Sc2GaAl2Sb5 (Cm)

Sc2GaAl2Sb5 was derived from In2GaAl2N5 (Imm2; itself made from AlN by substitution) by replacing In by Sc, then replacing N by Sb, then rearranging the Al and Ga atoms into a pattern of space group Cm.

How was it computed?
Structure relaxed by PBEsol in the program VASP. Also run on that structure: the hybrid B3LYP (VASP). Relaxed separately: the machine-learned potential PET-OMat-S+D3(BJ).

Computing times, on virtual CPUs of a shared server
Method | k-points | One run
PBEsol (VASP) | 3×3×3 | 4.6 min on 4 CPUs
LAK (VASP) | 3×3×3 | 7.7 min on 6 CPUs
B3LYP (VASP) | 2×2×2 | 6.3 min on 12 CPUs
PET-OMat-S+D3(BJ) | n/a | under 1 s on 1 CPU
One run is the wall time to compute the 20-atom cell from scratch, at fixed geometry with those k-points, plus any analysis of its bands, orbitals and charges, which differs between methods.

What does the calculation predict?
Band gap (eV): PBEsol gives 0.69, B3LYP gives 1.81
Formation energy (eV/atom): PBEsol gives −0.188, PET-OMat-S+D3(BJ) gives −0.144
Volume per atom (Å³): PBEsol gives 31.16, PET-OMat-S+D3(BJ) gives 31.12
Harmonic-mean electron mass (m_e): PBEsol gives 0.703

In PBEsol the gap is direct in this ordered cell; the valence edge is mainly Sb p; the conduction edge is mainly Sc d.

What is known of its stability?
At 0 K, PET-OMat-S+D3(BJ) finds a vibration that is very soft or unstable. In PBEsol another ordering, of space group Cm, lies 3 meV/atom lower.

Where are the atoms?
data_Sc2GaAl2Sb5
_symmetry_space_group_name_H-M 'Cm'
_symmetry_Int_Tables_number 8
_cell_length_a 7.579
_cell_length_b 23
_cell_length_c 7.58
_cell_angle_alpha 90
_cell_angle_beta 109.37
_cell_angle_gamma 90
loop_
_atom_site_label
_atom_site_fract_x
_atom_site_fract_y
_atom_site_fract_z
Sb1 0.1264 0.4043 0.8743
Sb2 0.1257 0.0955 0.3734
Sb3 0.1303 0 0.8697
Sb4 0.6304 0 0.3695
Sb5 0.1153 0.189 0.8861
Sb6 0.1147 0.3093 0.3839
Al1 0.4998 0.092 0.5002
Ga1 0.4978 0.4095 0.0021
Al2 0.5046 0 0.9965
Al3 0.0033 0 0.4955
Sc1 0.0055 0.2013 0.496
Sc2 0.0053 0.2978 0.9933